Relaxed structures: WPt3Cu2

In WPt3Cu2, a fraction x of the Cu atoms was replaced by Ag. Every composition used one cell of 12 atoms with 4 of these sites, and the atoms and the lattice relaxed.

WPt3Cu2 (P4/mmm), relaxed in PBEsol (VASP):
{"group": "P4/mmm", "cell": {"a": 2.767, "c": 10.873}, "sites": [["Cu", "2g", 0, 0, 0.3421], ["Pt", "1d", 0.5, 0.5, 0.5], ["Pt", "2h", 0.5, 0.5, 0.1744], ["W", "1a", 0, 0, 0]]}

WPt3Cu2 (P4/mmm), relaxed in revTPSS (VASP):
{"group": "P4/mmm", "cell": {"a": 2.77, "c": 10.86}, "sites": [["Cu", "2g", 0, 0, 0.3421], ["Pt", "1d", 0.5, 0.5, 0.5], ["Pt", "2h", 0.5, 0.5, 0.1755], ["W", "1a", 0, 0, 0]]}

W2Pt6Cu3Ag (I4mm), relaxed in PBEsol (VASP):
{"group": "I4mm", "cell": {"a": 3.919, "c": 22.386}, "sites": [["Ag", "2a", 0, 0, 0.17], ["Cu", "2a", 0, 0, 0.3316], ["Cu", "2a", 0, 0, 0.6722], ["Cu", "2a", 0, 0, 0.8315], ["Pt", "4b", 0, 0.5, 0.0812], ["Pt", "4b", 0, 0.5, 0.2555], ["Pt", "4b", 0, 0.5, 0.4129], ["W", "2a", 0, 0, 0.4979], ["W", "2a", 0, 0, 0.9975]]}

WPt3CuAg (I4/mmm), relaxed in PBEsol (VASP):
{"group": "I4/mmm", "cell": {"a": 3.923, "c": 23.032}, "sites": [["Ag", "4e", 0, 0, 0.1674], ["Cu", "4e", 0, 0, 0.3303], ["Pt", "4d", 0, 0.5, 0.25], ["Pt", "8g", 0, 0.5, 0.0813], ["W", "2a", 0, 0, 0], ["W", "2b", 0, 0, 0.5]]}

WPt3CuAg (I4/mmm), relaxed in revTPSS (VASP):
{"group": "I4/mmm", "cell": {"a": 3.925, "c": 23.04}, "sites": [["Ag", "4e", 0, 0, 0.1674], ["Cu", "4e", 0, 0, 0.3305], ["Pt", "4d", 0, 0.5, 0.25], ["Pt", "8g", 0, 0.5, 0.0816], ["W", "2a", 0, 0, 0], ["W", "2b", 0, 0, 0.5]]}

W2Pt6CuAg3 (I4mm), relaxed in PBEsol (VASP):
{"group": "I4mm", "cell": {"a": 3.937, "c": 23.46}, "sites": [["Ag", "2a", 0, 0, 0.1679], ["Ag", "2a", 0, 0, 0.3347], ["Ag", "2a", 0, 0, 0.6681], ["Cu", "2a", 0, 0, 0.8321], ["Pt", "4b", 0, 0.5, 0.0774], ["Pt", "4b", 0, 0.5, 0.254], ["Pt", "4b", 0, 0.5, 0.4188], ["W", "2a", 0, 0, 0.4986], ["W", "2a", 0, 0, 0.9982]]}

WPt3Ag2 (P4/mmm), relaxed in r2SCAN (VASP):
{"group": "P4/mmm", "cell": {"a": 2.811, "c": 12.11}, "sites": [["Ag", "2g", 0, 0, 0.3314], ["Pt", "1d", 0.5, 0.5, 0.5], ["Pt", "2h", 0.5, 0.5, 0.1531], ["W", "1a", 0, 0, 0]]}

WPt3Ag2 (P4/mmm), relaxed in PBEsol (VASP):
{"group": "P4/mmm", "cell": {"a": 2.792, "c": 11.95}, "sites": [["Ag", "2g", 0, 0, 0.3321], ["Pt", "1d", 0.5, 0.5, 0.5], ["Pt", "2h", 0.5, 0.5, 0.1548], ["W", "1a", 0, 0, 0]]}

WPt3Ag2 (P4/mmm), relaxed in revTPSS (VASP):
{"group": "P4/mmm", "cell": {"a": 2.795, "c": 11.951}, "sites": [["Ag", "2g", 0, 0, 0.332], ["Pt", "1d", 0.5, 0.5, 0.5], ["Pt", "2h", 0.5, 0.5, 0.1555], ["W", "1a", 0, 0, 0]]}
